Computed properties of SrZnSi2N4 (I-4)

SrZnSi2N4 was modelled from CaZnSi2N4 (I-4) by replacing Ca by Sr.

How was it computed?
Structure relaxed by r2SCAN in the program VASP. Also run on that structure: the hybrid HSE06 (Quantum ESPRESSO).

Computing times, on virtual CPUs of a shared Intel Xeon server
Method | k-points | One run
r2SCAN (VASP) | 8×8×8 | not given
GLLB-SC (GPAW) | 8×8×8 | 2.8 min on 2 CPUs
rMGGAC (VASP) | 8×8×8 | not given
Hartree-Fock (VASP) | 4×4×4 | not given
HSE06 (Quantum ESPRESSO) | 4×4×4 | not given
HSE06+BSE (VASP) | 7×7×7 | not given
One run is the wall time to compute the 8-atom cell from scratch, at fixed geometry with those k-points, plus any analysis of its bands, orbitals and charges, which differs between methods. The time of a method with +BSE in its name includes its semilocal bands and screening, but not the run whose gap it borrows.

A mobility here is the drift mobility that phonons alone allow, with no impurities, defects or alloy disorder; a Hall mobility can be 0.6 to 2 times that. It is from the Boltzmann equation at the r2SCAN geometry, with bands fitted to a separate HSE06 run and spin–orbit coupling added. The phonons and couplings are PBEsol's, as the program for them takes no meta-GGA. The phonons are adjusted to match the speeds of sound and zone-centre vibrations of r2SCAN (VASP), and PBEsol's permittivity is lowered by a rule tuned to measured ones. In tests with r2SCAN the mobility was 0.7 to 1.2 times the highest measured one for the purest crystals (Si, Ge, GaAs and InP). Across 33 crystals this ratio was typically 1.3, as it was with PBEsol, and between 0.8 and 5 in four cases out of five. A change of under about 10% can be numerical.

Where are the atoms?
Tetragonal, I-4 (No. 82), with a = 5.004 Å, c = 7.554 Å
N 8g (0.154, 0.229, 0.360)
Si 2b (0, 0, 1/2), 2c (0, 1/2, 1/4)
Sr 2a (0, 0, 0)
Zn 2d (1/2, 0, 1/4)

What does the calculation predict?
Band gap (eV): r2SCAN gives 2.28, HSE06 gives 3.07
Formation energy (eV/atom): r2SCAN gives −1.034
Volume per atom (Å³): r2SCAN gives 11.82
Electron mobility at 300 K (mean over directions), in cm²/(V s): r2SCAN gives 100

In r2SCAN the gap is indirect; the valence edge is mainly N p; the conduction edge is mainly N s and Zn s. Hartree-Fock typically makes a semiconductor's gap 5.9 eV too wide. Hartree-Fock in the program VASP disagrees on the band gap, giving 10.79 eV. Excitons were added by the Bethe-Salpeter equation (HSE06+BSE, in VASP), on r2SCAN bands moved rigidly to the gap of HSE06. The equation's k-mesh and limited bands can put its refractive index 5% off, or 10% near the absorption edge. HSE06's gap is often 1 to 3 eV too narrow in a wide-gap crystal, and about 1 eV in a thin film, which puts the excitons too low by as much, and an index up to 15% too high. In HSE06+BSE, the mean refractive index at 589 nm is 2.41.

What is known of its stability?
At 0 K, r2SCAN finds no imaginary vibration at the zone centre.